Relaxed structures: RbNiInCl6

One point defect at a time was put into RbNiInCl6: Cl interstitial; Rb interstitial; In interstitial. The perfect cell has 27 atoms. Its lattice was held, and the atoms relaxed.

RbNiInCl6 (P312), spin-polarized, relaxed in r2SCAN:
{"group": "P312", "cell": {"a": 6.399, "c": 7.422}, "sites": [["Cl", "6l", 0.014, 0.3733, 0.6889], ["In", "1f", "2/3", "1/3", 0.5], ["Ni", "1d", "1/3", "2/3", 0.5], ["Rb", "1a", 0, 0, 0]]}

RbNiInCl6 (P312), spin-polarized, relaxed in PBEsol:
{"group": "P312", "cell": {"a": 6.347, "c": 7.331}, "sites": [["Cl", "6l", 0.0184, 0.3766, 0.689], ["In", "1f", "2/3", "1/3", 0.5], ["Ni", "1d", "1/3", "2/3", 0.5], ["Rb", "1a", 0, 0, 0]]}

A neutral Cl interstitial in RbNiInCl6 (P312), 27-atom cell, spin-polarized, relaxed in r2SCAN (doubtful):
{"group": "R32", "cell": {"a": 11.083, "c": 22.265}, "sites": [["Cl", "3b", 0, 0, 0.5], ["Cl", "18f", 0.0864, 0.8705, 0.9357], ["Cl", "18f", 0.0882, 0.8663, 0.2672], ["Cl", "18f", 0.0951, 0.8747, 0.6103], ["In", "3a", 0, 0, 0], ["In", "6c", 0, 0, 0.327], ["Ni", "9d", 0, 0.6691, 0], ["Rb", "9e", 0, 0.3192, 0.5]]}

A neutral Cl interstitial in RbNiInCl6 (P312), 27-atom cell, spin-polarized, relaxed in PBEsol:
{"group": "R32", "cell": {"a": 10.993, "c": 21.992}, "sites": [["Cl", "3a", 0, 0, 0], ["Cl", "18f", 0.0881, 0.8689, 0.4363], ["Cl", "18f", 0.0882, 0.8663, 0.7692], ["Cl", "18f", 0.0886, 0.8644, 0.1084], ["In", "3b", 0, 0, 0.5], ["In", "6c", 0, 0, 0.169], ["Ni", "9e", 0, 0.6687, 0.5], ["Rb", "9d", 0, 0.3101, 0]]}

A neutral Rb interstitial in RbNiInCl6 (P312), 27-atom cell, spin-polarized, relaxed in r2SCAN:
{"group": "R32", "cell": {"a": 11.083, "c": 22.265}, "sites": [["Cl", "18f", 0.0812, 0.868, 0.9355], ["Cl", "18f", 0.0855, 0.8646, 0.2671], ["Cl", "18f", 0.1062, 0.8887, 0.6071], ["In", "3a", 0, 0, 0], ["In", "6c", 0, 0, 0.3269], ["Ni", "9d", 0, 0.6702, 0], ["Rb", "3b", 0, 0, 0.5], ["Rb", "9e", 0, 0.3608, 0.5]]}

A neutral Rb interstitial in RbNiInCl6 (P312), 27-atom cell, spin-polarized, relaxed in PBEsol:
{"group": "R32", "cell": {"a": 10.993, "c": 21.992}, "sites": [["Cl", "18f", 0.0805, 0.8651, 0.4356], ["Cl", "18f", 0.0855, 0.8623, 0.7677], ["Cl", "18f", 0.1045, 0.8853, 0.1065], ["In", "3b", 0, 0, 0.5], ["In", "6c", 0, 0, 0.1727], ["Ni", "9e", 0, 0.6698, 0.5], ["Rb", "3a", 0, 0, 0], ["Rb", "9d", 0, 0.3612, 0]]}

A neutral In interstitial in RbNiInCl6 (P312), 27-atom cell, spin-polarized, relaxed in r2SCAN:
{"group": "R32", "cell": {"a": 11.083, "c": 22.265}, "sites": [["Cl", "18f", 0.0847, 0.8694, 0.9363], ["Cl", "18f", 0.0868, 0.8669, 0.269], ["Cl", "18f", 0.1002, 0.8842, 0.6038], ["In", "3a", 0, 0, 0], ["In", "3b", 0, 0, 0.5], ["In", "6c", 0, 0, 0.3292], ["Ni", "9d", 0, 0.6699, 0], ["Rb", "9e", 0, 0.3555, 0.5]]}

A neutral In interstitial in RbNiInCl6 (P312), 27-atom cell, spin-polarized, relaxed in PBEsol:
{"group": "R32", "cell": {"a": 10.993, "c": 21.992}, "sites": [["Cl", "18f", 0.0853, 0.8669, 0.4368], ["Cl", "18f", 0.0867, 0.8655, 0.7702], ["Cl", "18f", 0.0962, 0.879, 0.1017], ["In", "3a", 0, 0, 0], ["In", "3b", 0, 0, 0.5], ["In", "6c", 0, 0, 0.1693], ["Ni", "9e", 0, 0.6695, 0.5], ["Rb", "9d", 0, 0.355, 0]]}
